Relaxed structures: AlN

The amount of C in AlN was varied, by putting it in place of one N atom in cells of 48, 32 and 16 atoms. In each cell the atoms and the lattice relaxed.

C substituting for N in AlN (P63mc), 4.17% C, spin-polarized, relaxed in r2SCAN (VASP):
{"group": "R3", "cell": {"a": 10.806, "c": 14.897}, "sites": [["Al", "3a", 0, 0, 0.0035], ["Al", "3a", 0, 0, 0.3335], ["Al", "3a", 0, 0, 0.6694], ["Al", "9b", 0, 0.3325, 0.8338], ["Al", "9b", 0.0004, 0.5, 0.3334], ["Al", "9b", 0.0007, 0.5001, 0.0004], ["Al", "9b", 0.0017, 0.8349, 0.1673], ["Al", "9b", 0.16, 0.6668, 0.5009], ["Al", "9b", 0.1659, 0.1644, 0.5009], ["Al", "9b", 0.1669, 0.3345, 0.0002], ["C", "3a", 0, 0, 0.867], ["N", "3a", 0, 0, 0.2057], ["N", "3a", 0, 0, 0.541], ["N", "9b", 0.0001, 0.4993, 0.8728], ["N", "9b", 0.0002, 0.3334, 0.7062], ["N", "9b", 0.0005, 0.8333, 0.0391], ["N", "9b", 0.0041, 0.5023, 0.2063], ["N", "9b", 0.1654, 0.6671, 0.3727], ["N", "9b", 0.1662, 0.166, 0.3731], ["N", "9b", 0.1684, 0.8308, 0.8729]]}

C substituting for N in AlN (P63mc), 6.25% C, spin-polarized, relaxed in r2SCAN (VASP):
32
Lattice="-4.9588 -4.6878 -2.7065 -4.9648 4.6926 2.7093 -4.9618 3.1292 -5.4143" pbc="T T T"
N -10.511 1.535 -6.322
Al -12.408 1.569 -6.31
Al -7.441 1.566 -6.309
N -8.027 -1.549 -4.515
Al -9.93 1.589 -4.519
N -8.029 1.571 -4.51
Al -4.968 1.569 -4.49
N -12.992 4.695 -4.507
N -8.03 4.695 -4.5
Al -9.94 4.699 -4.44
N -5.556 -3.13 -3.613
N -10.509 0.044 -3.612
Al -7.446 0.008 -3.611
N -5.549 -0.02 -3.634
Al -12.408 3.128 -3.606
N -10.515 3.121 -3.584
Al -7.446 3.129 -3.613
N -5.553 3.144 -3.63
N -10.512 6.274 -3.571
Al -4.978 -3.134 -1.817
Al -4.966 -0.056 -1.838
Al -9.947 -0.002 -1.806
N -8.031 0.002 -1.804
N -3.054 -0.014 -1.813
Al -9.943 3.115 -1.804
N -8.03 3.132 -1.806
Al -4.978 3.192 -1.835
N -8.032 6.26 -1.8
Al -7.503 1.57 -0.899
C -5.464 1.564 -0.902
Al -2.516 1.564 -0.902
Al -7.444 4.7 -0.905

C substituting for N in AlN (P63mc), 12.5% C, spin-polarized, relaxed in r2SCAN (VASP):
16
Lattice="-4.9831 -1.5249 2.7611 -4.9831 1.6287 -2.7011 0.0651 -3.1069 -5.4352" pbc="T T T"
C -5.498 -1.512 -6.335
N -8.049 -1.454 -4.463
Al -4.976 -1.521 -4.463
N -3.066 -1.49 -4.52
N -5.544 -3.068 -3.592
Al -7.458 -3.035 -3.573
Al -2.502 -3.028 -3.569
N -5.539 0.059 -3.596
Al -4.976 -3.049 -1.817
Al -4.901 0.016 -1.812
N -3.013 0.01 -1.815
N -8.048 0.114 -1.755
Al -7.437 -1.458 -0.862
N -5.539 -1.508 -0.882
Al -2.454 -1.528 -0.862
Al -4.993 -1.523 0.942

C substituting for N in AlN (P63mc), 12.5% C, spin-polarized, relaxed in PBEsol (GPAW):
16
Lattice="-5.017 -1.5721 2.7296 -5.017 1.5778 -2.7263 0.0036 -3.1463 -5.4538" pbc="T T T"
C -5.587 -1.568 -6.361
N -8.118 -1.561 -4.541
Al -5.019 -1.567 -4.502
N -3.101 -1.566 -4.539
Al -2.552 -3.152 -3.639
Al -7.553 -3.145 -3.634
N -5.625 -3.142 -3.633
N -5.61 0.005 -3.624
Al -5.019 -3.107 -1.834
N -8.146 -0.005 -1.822
Al -4.986 -0.025 -1.833
N -3.069 -0.015 -1.827
Al -7.519 -1.564 -0.914
N -5.61 -1.561 -0.912
Al -2.502 -1.576 -0.899
Al -5.044 -1.572 0.911
